Relaxed structures: Pb2Se3

In Pb2Se3, every Pb atom was replaced by Si, Ge or Sn. Each began in the structure of Pb2Se3, and the atoms and the lattice relaxed within its symmetry.

Pb2Se3 (C2/c), relaxed in r2SCAN (VASP) (doubtful: it relaxed to a cell whose proportions differ from the given one's by over 8%):
{"group": "C2/c", "cell": {"a": 9.851, "b": 7.011, "c": 8.852, "beta": 108.26}, "sites": [["Pb", "8f", 0.131, 0.1883, 0.1267], ["Se", "4e", 0, 0.1194, 0.75], ["Se", "8f", 0.1655, 0.373, 0.4459]]}

Ge2Se3 (C2/c), relaxed in PBEsol (GPAW):
{"group": "C2/c", "cell": {"a": 8.718, "b": 7.113, "c": 7.558, "beta": 102.96}, "sites": [["Ge", "8f", 0.1239, 0.2022, 0.1098], ["Se", "4e", 0, 0.0691, 0.75], ["Se", "8f", 0.1552, 0.3719, 0.4455]]}

Ge2Se3 (C2/c), relaxed in r2SCAN (VASP) (doubtful: it relaxed to a cell whose proportions differ from the given one's by over 8%):
{"group": "C2/c", "cell": {"a": 8.857, "b": 7.839, "c": 7.737, "beta": 103.61}, "sites": [["Ge", "8f", 0.1134, 0.1919, 0.1137], ["Se", "4e", 0, 0.0543, 0.75], ["Se", "8f", 0.1532, 0.3536, 0.4404]]}

Sn2Se3 (C2/c), unstable to distortion according to a learned potential, relaxed in r2SCAN (VASP):
{"group": "C2/c", "cell": {"a": 9.365, "b": 7.753, "c": 8.225, "beta": 105.58}, "sites": [["Se", "4e", 0, 0.0699, 0.75], ["Se", "8f", 0.1589, 0.3592, 0.4504], ["Sn", "8f", 0.127, 0.1928, 0.1176]]}

Sn2Se3 (C2/c), held on the lattice of Pb2Se3, relaxed in PBEsol (GPAW):
{"group": "C2/c", "cell": {"a": 9.913, "b": 6.452, "c": 8.969, "beta": 110.22}, "sites": [["Se", "4e", 0, 0.1313, 0.75], ["Se", "8f", 0.1694, 0.3887, 0.4358], ["Sn", "8f", 0.1181, 0.1983, 0.1242]]}

Sn2Se3 (C2/c), held on the lattice of Pb2Se3, relaxed in r2SCAN (VASP) (doubtful: it relaxed to a cell whose proportions differ from the given one's by over 8%):
{"group": "C2/c", "cell": {"a": 9.85, "b": 7.013, "c": 8.851, "beta": 108.25}, "sites": [["Se", "4e", 0, 0.1004, 0.75], ["Se", "8f", 0.1654, 0.3715, 0.441], ["Sn", "8f", 0.1191, 0.1927, 0.1274]]}
